Crystal record: MgNi5P2 (Immm)

The starting structure is a calculated one from the Alexandria database (agm003476124).

We optimised the atoms and lattice with plane-wave r2SCAN in VASP, keeping the symmetry. For comparison we relaxed it with PBEsol (VASP) and the machine-learned potential SevenNet-0.

Computing times, on virtual CPUs of a shared AMD EPYC server
Method | k-points | One run
r2SCAN (VASP) | 12×12×12 | not given
PBEsol (VASP) | 12×12×12 | not given
SevenNet-0 | n/a | under 1 s on 1 CPU
PBEsol+DMFT (w2dynamics) | 12×12×12 | 14 min on 8 CPUs
One run is the wall time to compute the 8-atom cell from scratch, at fixed geometry with those k-points, plus any analysis of its bands, orbitals and charges, which differs between methods. DMFT's k-points and times are for primitive cells, which can have fewer atoms, and one run covers its bands and all the iterations of its loop.

The properties listed below are for a state with no moment on Ni. The formation energy's elemental references include orthorhombic P. The density of states is a broadened average over interpolated bands, and can be 20% or more from the value at the Fermi level itself.

The crystal is orthorhombic (Immm). Its primitive cell in fractional coordinates:
a, b, c = 5.7, 5.7, 5.7 Å; α, β, γ = 144.84°, 111.95°, 78.97°
Mg 0 0 0
P 0.2526 0.7526 0.5
P 0.7474 0.2474 0.5
Ni 0.5 0 0.5
Ni 0.5469 0.351 0.1959
Ni 0.4531 0.649 0.8041
Ni 0.1551 0.351 0.8041
Ni 0.8449 0.649 0.1959

Property | Method and value
Formation energy (eV/atom) | r2SCAN gives −0.507, PBEsol gives −0.548, SevenNet-0 gives −0.493
Volume per atom (Å³) | r2SCAN gives 12.08, PBEsol gives 12.00, SevenNet-0 gives 12.33
Bulk modulus (GPa) | PBEsol gives 165, SevenNet-0 gives 157
Density of states at E_F (states/eV per atom) | r2SCAN gives 0.57, PBEsol gives 0.59
Shear modulus (GPa) | PBEsol gives 66, SevenNet-0 gives 42
Debye temperature from elasticity (K) | PBEsol gives 463, SevenNet-0 gives 373
Highest phonon at Γ (cm⁻¹) | PBEsol gives 473, SevenNet-0 gives 384

It has no band gap in r2SCAN, and the states at the Fermi level are mainly Ni d. Dynamical mean-field theory (PBEsol+DMFT in w2dynamics; U = 8.5 eV and J = 0.93 eV on Ni d; a static U of 2 eV on P p) describes the paramagnet at 600 K. Such results depend on U and J, and some true Mott insulators stay metals. The paramagnet is a Fermi liquid. It has a mass enhancement of 1.3 and no large unscreened d moment.

At 0 K, PBEsol finds no imaginary vibration at the zone centre, though SevenNet-0 finds a vibration that is very soft or unstable.